Relaxed structures: LaCoO3

In LaCoO3, every Co atom was replaced by Al or Fe. Each began in the structure of LaCoO3, and the atoms and the lattice relaxed within its symmetry.

LaCoO3 (Imma), spin-polarized, relaxed in PBE (SIESTA):
{"group": "Imma", "cell": {"a": 5.426, "b": 7.7, "c": 5.517}, "sites": [["Co", "4a", 0, 0, 0], ["La", "4e", 0, 0.25, 0.4956], ["O", "4e", 0, 0.25, 0.9331], ["O", "8g", 0.25, 0.0368, 0.25]]}

LaAlO3 (Imma), relaxed in PBE (SIESTA):
{"group": "Imma", "cell": {"a": 5.408, "b": 7.643, "c": 5.427}, "sites": [["Al", "4a", 0, 0, 0], ["La", "4e", 0, 0.25, 0.4987], ["O", "4e", 0, 0.25, 0.9579], ["O", "8g", 0.25, 0.0217, 0.25]]}

LaFeO3 (Imma), spin-polarized, relaxed in PBEsol (VASP):
{"group": "Imma", "cell": {"a": 5.385, "b": 7.615, "c": 5.462}, "sites": [["Fe", "4a", 0, 0, 0], ["La", "4e", 0, 0.25, 0.4968], ["O", "4e", 0, 0.25, 0.9397], ["O", "8g", 0.25, 0.0319, 0.25]]}

LaFeO3 (Imma), spin-polarized, relaxed in PBE (SIESTA) (doubtful):
{"group": "Imma", "cell": {"a": 5.502, "b": 7.82, "c": 5.581}, "sites": [["Fe", "4a", 0, 0, 0], ["La", "4e", 0, 0.25, 0.4945], ["O", "4e", 0, 0.25, 0.93], ["O", "8g", 0.25, 0.0378, 0.25]]}

LaAlO3 (Imma), held on the lattice of LaCoO3, relaxed in PBEsol (VASP):
{"group": "Imma", "cell": {"a": 5.325, "b": 7.548, "c": 5.422}, "sites": [["Al", "4a", 0, 0, 0], ["La", "4e", 0, 0.25, 0.4991], ["O", "4e", 0, 0.25, 0.9526], ["O", "8g", 0.25, 0.0243, 0.25]]}

LaAlO3 (Imma), held on the lattice of LaCoO3, relaxed in PBE (SIESTA):
{"group": "Imma", "cell": {"a": 5.426, "b": 7.702, "c": 5.516}, "sites": [["Al", "4a", 0, 0, 0], ["La", "4e", 0, 0.25, 0.4987], ["O", "4e", 0, 0.25, 0.9522], ["O", "8g", 0.25, 0.0246, 0.25]]}
